Computed properties of GeSi5C5Sn (Cm)

The starting structure is that of SiC (P6_3mc), with 1/6 of the Si replaced by Sn and 1/6 of the C replaced by Ge in one ordered arrangement.

Method
VASP relaxed the cell in PBEsol, with PBE PAW potentials (C, Si, Ge_d, Sn_d), a 520 eV cutoff, Gaussian smearing of 0.1 eV. A copy was also relaxed with the machine-learned potential MACE-MPA-0.

Computing times, on virtual CPUs of a shared server
Method | k-points | One run
PBEsol (VASP) | 10×10×4 | not given
SCAN (GPAW) | 10×10×4 | 10 min on 8 CPUs
MACE-MPA-0 | n/a | under 1 s on 1 CPU
One run is the wall time to compute the 12-atom cell from scratch, at fixed geometry with those k-points, plus any analysis of its bands, orbitals and charges, which differs between methods.

The density of states is a broadened average over interpolated bands, and can be 20% or more from the value at the Fermi level itself. The formation energy's elemental references include diamond-cubic C.

Structure
{"space_group": "Cm (No. 8)", "abc_angstrom": [12.292, 3.232, 7.949], "angles": [90, 105.67, 90], "sites": [["C", "2a", 0.7312, 0, 0.5921], ["C", "2a", 0.6848, 0, 0.9693], ["C", "2a", 0.4016, 0, 0.957], ["C", "2a", 0.3407, 0, 0.3304], ["C", "2a", 0.023, 0, 0.6459], ["Si", "2a", 0.6153, 0, 0.712], ["Si", "2a", 0.2777, 0, 0.0611], ["Si", "2a", 0.5574, 0, 0.0667], ["Si", "2a", 0.9282, 0, 0.4024], ["Si", "2a", 0.2331, 0, 0.4639], ["Ge", "2a", 0.067, 0, 0.2652], ["Sn", "2a", 0.8902, 0, 0.7838]]}

Stability
At 0 K, MACE-MPA-0 finds no imaginary vibration in a supercell of 24 atoms. In PBEsol it is unstable against its elements.

Properties
Property | Method and value
Formation energy (eV/atom) | PBEsol gives 0.239, MACE-MPA-0 gives 0.210
Volume per atom (Å³) | PBEsol gives 12.67, MACE-MPA-0 gives 13.06
Bulk modulus (GPa) | MACE-MPA-0 gives 145
Density of states within 0.4 eV of E_F (states/eV per atom) | PBEsol gives 0.10

It has no band gap in PBEsol.